W2Sn2S5Se3 (P3m1)

The starting structure is that of SnS2 (P6_3mc), with 3/8 of the S replaced by Se and 1/2 of the Sn replaced by W in one ordered arrangement.

How was it computed?
Structure relaxed by r2SCAN+rVV10 in the program VASP. Also run on that structure: the hybrid HSE06 (VASP). Relaxed separately: rev-vdW-DF2 (VASP).

Computing times, on virtual CPUs of a shared Intel Xeon server
Method | k-points | One run
r2SCAN+rVV10 (VASP) | 11×11×2 | 5.9 min on 16 CPUs
rev-vdW-DF2 (VASP) | 11×11×2 | 3.6 min on 12 CPUs
HSE06 (VASP) | 10×10×2 | 59 min on 16 CPUs
One run is the wall time to compute the 12-atom cell from scratch, at fixed geometry with those k-points, plus any analysis of its bands, orbitals and charges, which differs between methods. HSE06 (VASP) takes its exact exchange from every second k-point along each axis.

A machine-learned potential finds that this structure, once disturbed, distorts and gains at least 82 meV per atom. The formation energy's elemental references include the S8 molecule. HSE06 tends to make a metal's bands too wide and its moments too large, so a GGA is often nearer to measurement. The density of states is a broadened average over interpolated bands, and can be 20% or more from the value at the Fermi level itself.

Where are the atoms?
The crystal is trigonal (P3m1). Its primitive cell in POSCAR format:
W2Sn2S5Se3
1.0
3.5173 0 0
-1.7586 3.046 0
0 0 24.3694
S Se Sn W
5 3 2 2
Direct
0.6667 0.3333 0.3711
0.3333 0.6667 0.1332
0 0 0.2563
0.6667 0.3333 0.8725
0 0 0.748
0 0 0.0022
0.3333 0.6667 0.6218
0 0 0.4926
0.6667 0.3333 0.071
0.3333 0.6667 0.8104
0.3333 0.6667 0.3136
0.6667 0.3333 0.5572

What does the calculation predict?
Property | Method and value
Formation energy (eV/atom) | r2SCAN+rVV10 gives −0.428, rev-vdW-DF2 gives −0.379
Volume per atom (Å³) | r2SCAN+rVV10 gives 21.76, rev-vdW-DF2 gives 21.61
Density of states within 0.4 eV of E_F (states/eV per atom) | r2SCAN+rVV10 gives 0.27, HSE06 gives 0.18, rev-vdW-DF2 gives 0.32

It has no band gap in r2SCAN+rVV10. It has none in HSE06 either.